Computed properties of WPt2Cu (Pmmm)

This crystal was built from WRh2Cu (Pmmm) by replacing Rh by Pt.

How was it computed?
r2SCAN: meta-GGA DFT, gave the structure
PBEsol: plane-wave DFT, relaxed for itself

Computing times, on virtual CPUs of a shared AMD EPYC server
Method | k-points | One run
r2SCAN | 14×11×7 | 47 s on 1 CPU
PBEsol | 14×11×7 | 36 s on 1 CPU
r2SCAN+D3(BJ)-ATM | 14×11×7 | 24 s on 1 CPU
HSE06 | 11×9×6 | 35 s on 4 CPUs
One run is the wall time to compute the 4-atom cell from scratch, at fixed geometry with those k-points, plus any analysis of its bands, orbitals and charges, which differs between methods.

The plasma energy is the unscreened one, from the bands' slopes on the Fermi surface, which was sampled on a fine grid of its own, and not on the k-mesh. It is not the plasmon's energy, which is shifted by transitions between bands. Among metals that have been measured, Drude fits to optical data mostly come within 10% of such values for simple and noble metals. They are up to about 40% lower for transition metals and their compounds, and lower still for strongly correlated ones. The mean over directions is a root mean square. Spin-orbit coupling can matter with Pt and W: in tests on metals with 5d elements, it lowered the plasma energy by 5% typically and 17% at most. The resistivity is only the part that phonons cause in a perfect, ordered crystal, by the Boltzmann equation with harmonic phonons and no thermal expansion. In tests, half of 74 compounds measured 1.1 to 2 times r2SCAN's value, or 1.2 to 2.1 times PBEsol's, in part from their defects. A quarter measured more, carbides often several times as much, and a few about a third less than was computed. Spin-orbit coupling is left out, and can matter with Pt or W: in tests with Ta, W, Re, Ir and Pt, leaving it out put the resistivity 4 to 36% low. The mean over directions is the inverse of the mean conductivity, and is near a polycrystal's value.

What does the calculation predict?
Property | r2SCAN | PBEsol
Formation energy (eV/atom) | −0.196 | −0.209
Volume per atom (Å³) | 14.42 | 14.23
Resistivity from phonons at 300 K (mean over directions), in μΩ cm | n/a | 12.7
Drude plasma energy (mean over directions), in eV | 6.18 | 6.12

It has no band gap in r2SCAN, and the states at the Fermi level are mainly W d and Pt d. It has none in HSE06 either.

What is known of its stability?
At 0 K, PBEsol finds no imaginary vibration in a supercell of 160 atoms, though the machine-learned potential PET-MAD-S 1.6 finds a vibration that is very soft or unstable.

Where are the atoms?
The crystal is orthorhombic (Pmmm). Its primitive cell in JSON:
{"lattice_angstrom": [[2.7534, 0.0, 0.0], [0.0, 3.8697, 0.0], [0.0, 0.0, 5.4146]], "species": ["Cu", "Pt", "Pt", "W"], "fractional": [[0.0, 0.0, 0.5], [0.5, 0.5, 0.2503], [0.5, 0.5, 0.7497], [0.0, 0.0, 0.0]]}